Computed properties of Cd4Sb2Se (I4/mmm)

Cd4Sb2Se was derived from Ca4Sb2S (I4/mmm) by replacing Ca by Cd, then replacing S by Se.

r2SCAN: meta-GGA DFT (our DFT code), gave the structure
HSE06: hybrid DFT (our DFT code), relaxed for itself
PBEsol: plane-wave DFT (GPAW), relaxed for itself
HSEsol+SOC: hybrid DFT (our DFT code), at the r2SCAN geometry

Computing times, on virtual CPUs of a shared AMD EPYC server
Method | k-points | One run
r2SCAN (our DFT code) | 8×8×8 | 77 s on 1 CPU
r2SCAN (VASP) | 8×8×8 | not given
PBEsol (GPAW) | 8×8×8 | not given
r2SCAN+D3(BJ)-ATM+SOC (our DFT code) | 8×8×8 | 1.9 min on 4 CPUs
HSEsol+SOC (our DFT code) | 7×7×7 | 4 min on 16 CPUs
HSE06 (our DFT code) | 7×7×7 | 42 s on 12 CPUs
One run is the wall time to compute the 7-atom cell from scratch, at fixed geometry with those k-points, plus any analysis of its bands, orbitals and charges, which differs between methods.

A machine-learned potential finds that this structure, once disturbed, distorts and gains at least 235 meV per atom. HSE06 tends to make a metal's bands too wide and its moments too large, so a GGA is often nearer to measurement. HSEsol+SOC tends to make a metal's bands too wide and its moments too large, so a GGA is often nearer to measurement. HSEsol is HSE06's screened hybrid on PBEsol in place of PBE. The density of states is a broadened average over interpolated bands, and can be 20% or more from the value at the Fermi level itself.

data_Cd4Sb2Se
_symmetry_space_group_name_H-M 'I4/mmm'
_symmetry_Int_Tables_number 139
_cell_length_a 5.411
_cell_length_b 5.411
_cell_length_c 14.139
_cell_angle_alpha 90
_cell_angle_beta 90
_cell_angle_gamma 90
loop_
_atom_site_label
_atom_site_fract_x
_atom_site_fract_y
_atom_site_fract_z
Se1 0 0 0
Cd1 0 0.5 0
Cd2 0 0 0.1885
Sb1 0 0 0.3799

At 0 K, the machine-learned potential PET-OMAD-S finds it unstable, with imaginary vibration at the zone centre (down to 55i cm⁻¹). In r2SCAN it is unstable against its elements.

Method | Formation energy (eV/atom) | Volume per atom (Å³) | Density of states at E_F (states/eV per atom)
r2SCAN | 0.077 | 29.57 | 0.39
HSE06 | 0.078 | 29.68 | 0.32
PBEsol | 0.178 | 28.37 | 0.48
HSEsol+SOC | n/a | n/a | 0.31

It has no band gap in r2SCAN. It has none in HSEsol+SOC or HSE06 either.